Relaxed structures: Cu2PBr

In Cu2PBr, every Cu atom was replaced by Mn, Fe, Co or Ni. Each began in the structure of Cu2PBr, and the atoms and the lattice relaxed within its symmetry.

Ni2PBr (R3m), held on the lattice of Cu2PBr, spin-polarized, relaxed in PBE (VASP):
{"group": "R3m", "cell": {"a": 3.642, "c": 21.076}, "sites": [["Br", "3a", 0, 0, 0.1243], ["Ni", "3a", 0, 0, 0.5179], ["Ni", "3a", 0, 0, 0.988], ["P", "3a", 0, 0, 0.6198]]}
